Relaxed structures: BaTiRhP2

In BaTiRhP2, a fraction x of the Ti atoms was replaced by Hf. Every composition used one cell of 10 atoms with 2 of these sites, and the atoms and the lattice relaxed.

BaTiRhP2 (F222), relaxed in r2SCAN (our DFT code):
{"group": "F222", "cell": {"a": 5.613, "b": 5.614, "c": 13.222}, "sites": [["Ba", "4a", 0, 0, 0], ["P", "8g", 0, 0, 0.3555], ["Rh", "4d", 0.25, 0.25, 0.75], ["Ti", "4c", 0.25, 0.25, 0.25]]}

BaTiRhP2 (F222), relaxed in PBEsol (our DFT code):
{"group": "F222", "cell": {"a": 5.57, "b": 5.571, "c": 12.898}, "sites": [["Ba", "4a", 0, 0, 0], ["P", "8g", 0, 0, 0.358], ["Rh", "4d", 0.25, 0.25, 0.75], ["Ti", "4c", 0.25, 0.25, 0.25]]}

BaTiRhP2 (F222), relaxed in r2SCAN+SOC (our DFT code):
{"group": "F222", "cell": {"a": 5.613, "b": 5.614, "c": 13.223}, "sites": [["Ba", "4a", 0, 0, 0], ["P", "8g", 0, 0, 0.3556], ["Rh", "4d", 0.25, 0.25, 0.75], ["Ti", "4c", 0.25, 0.25, 0.25]]}

BaTiRhP2 (started in F222), relaxed in r2SCAN-L (VASP):
{"group": "I-4m2", "cell": {"a": 3.97, "c": 13.203}, "sites": [["Ba", "2a", 0, 0, 0], ["P", "4e", 0, 0, 0.3571], ["Rh", "2d", 0, 0.5, 0.75], ["Ti", "2c", 0, 0.5, 0.25]]}

BaTiRhP2 (F222), relaxed in HSE06 (our DFT code):
{"group": "F222", "cell": {"a": 5.565, "b": 5.567, "c": 13.248}, "sites": [["Ba", "4a", 0, 0, 0], ["P", "8g", 0, 0, 0.3562], ["Rh", "4d", 0.25, 0.25, 0.75], ["Ti", "4c", 0.25, 0.25, 0.25]]}

BaTiRhP2 (F222), relaxed in HSE12 (our DFT code):
{"group": "F222", "cell": {"a": 5.546, "b": 5.547, "c": 13.292}, "sites": [["Ba", "4a", 0, 0, 0], ["P", "8g", 0, 0, 0.3563], ["Rh", "4d", 0.25, 0.25, 0.75], ["Ti", "4c", 0.25, 0.25, 0.25]]}

BaTiRhP2 (F222), relaxed in vdW-DF (SIESTA):
{"group": "F222", "cell": {"a": 5.728, "b": 5.73, "c": 13.373}, "sites": [["Ba", "4a", 0, 0, 0], ["P", "8g", 0, 0, 0.3575], ["Rh", "4d", 0.25, 0.25, 0.75], ["Ti", "4c", 0.25, 0.25, 0.25]]}

Ba2HfTiRh2P4 (C222), relaxed in PBEsol (our DFT code):
{"group": "C222", "cell": {"a": 5.627, "b": 13.037, "c": 5.627}, "sites": [["Ba", "4k", 0.25, 0.25, 0.7497], ["Hf", "2a", 0, 0, 0], ["P", "8l", 0.2422, 0.389, 0.2582], ["Rh", "2b", 0, 0.5, 0], ["Rh", "2d", 0, 0, 0.5], ["Ti", "2c", 0, 0.5, 0.5]]}

Ba2HfTiRh2P4 (C222), relaxed in r2SCAN+SOC (our DFT code):
{"group": "C222", "cell": {"a": 5.665, "b": 13.384, "c": 5.665}, "sites": [["Ba", "4k", 0.25, 0.25, 0.7511], ["Hf", "2c", 0, 0.5, 0.5], ["P", "8l", 0.2425, 0.1085, 0.2424], ["Rh", "2b", 0, 0.5, 0], ["Rh", "2d", 0, 0, 0.5], ["Ti", "2a", 0, 0, 0]]}

Ba2HfTiRh2P4 (C222), relaxed in r2SCAN-L (VASP):
{"group": "C222", "cell": {"a": 5.664, "b": 13.376, "c": 5.663}, "sites": [["Ba", "4k", 0.25, 0.25, 0.7511], ["Hf", "2c", 0, 0.5, 0.5], ["P", "8l", 0.2424, 0.11, 0.2423], ["Rh", "2b", 0, 0.5, 0], ["Rh", "2d", 0, 0, 0.5], ["Ti", "2a", 0, 0, 0]]}

Ba2HfTiRh2P4 (C222), relaxed in HSE06 (our DFT code):
{"group": "C222", "cell": {"a": 5.632, "b": 13.397, "c": 5.631}, "sites": [["Ba", "4k", 0.25, 0.25, 0.7513], ["Hf", "2c", 0, 0.5, 0.5], ["P", "8l", 0.2415, 0.1092, 0.2414], ["Rh", "2b", 0, 0.5, 0], ["Rh", "2d", 0, 0, 0.5], ["Ti", "2a", 0, 0, 0]]}

Ba2HfTiRh2P4 (C222), relaxed in HSE12 (our DFT code):
{"group": "C222", "cell": {"a": 5.615, "b": 13.442, "c": 5.615}, "sites": [["Ba", "4k", 0.25, 0.25, 0.7513], ["Hf", "2c", 0, 0.5, 0.5], ["P", "8l", 0.2413, 0.1091, 0.2412], ["Rh", "2b", 0, 0.5, 0], ["Rh", "2d", 0, 0, 0.5], ["Ti", "2a", 0, 0, 0]]}

Ba2HfTiRh2P4 (C222), relaxed in vdW-DF (SIESTA):
{"group": "C222", "cell": {"a": 5.774, "b": 13.574, "c": 5.776}, "sites": [["Ba", "4k", 0.25, 0.25, 0.7516], ["Hf", "2c", 0, 0.5, 0.5], ["P", "8l", 0.2432, 0.1101, 0.2432], ["Rh", "2b", 0, 0.5, 0], ["Rh", "2d", 0, 0, 0.5], ["Ti", "2a", 0, 0, 0]]}

BaHfRhP2 (F222), relaxed in r2SCAN (our DFT code):
{"group": "F222", "cell": {"a": 5.711, "b": 5.712, "c": 13.568}, "sites": [["Ba", "4a", 0, 0, 0], ["Hf", "4c", 0.25, 0.25, 0.25], ["P", "8g", 0, 0, 0.3618], ["Rh", "4d", 0.25, 0.25, 0.75]]}

BaHfRhP2 (started in F222), relaxed in PBEsol (our DFT code):
{"group": "I-4m2", "cell": {"a": 4.013, "c": 13.198}, "sites": [["Ba", "2a", 0, 0, 0], ["Hf", "2c", 0, 0.5, 0.25], ["P", "4e", 0, 0, 0.3644], ["Rh", "2d", 0, 0.5, 0.75]]}

BaHfRhP2 (started in F222), relaxed in r2SCAN-L (VASP):
{"group": "I-4m2", "cell": {"a": 4.033, "c": 13.57}, "sites": [["Ba", "2a", 0, 0, 0], ["Hf", "2d", 0, 0.5, 0.75], ["P", "4e", 0, 0, 0.3634], ["Rh", "2c", 0, 0.5, 0.25]]}

BaHfRhP2 (F222), relaxed in HSE06 (our DFT code):
{"group": "F222", "cell": {"a": 5.689, "b": 5.691, "c": 13.558}, "sites": [["Ba", "4a", 0, 0, 0], ["Hf", "4c", 0.25, 0.25, 0.25], ["P", "8g", 0, 0, 0.3626], ["Rh", "4d", 0.25, 0.25, 0.75]]}

BaHfRhP2 (started in F222), relaxed in HSE12 (our DFT code):
{"group": "I-4m2", "cell": {"a": 4.014, "c": 13.6}, "sites": [["Ba", "2a", 0, 0, 0], ["Hf", "2d", 0, 0.5, 0.75], ["P", "4e", 0, 0, 0.3625], ["Rh", "2c", 0, 0.5, 0.25]]}
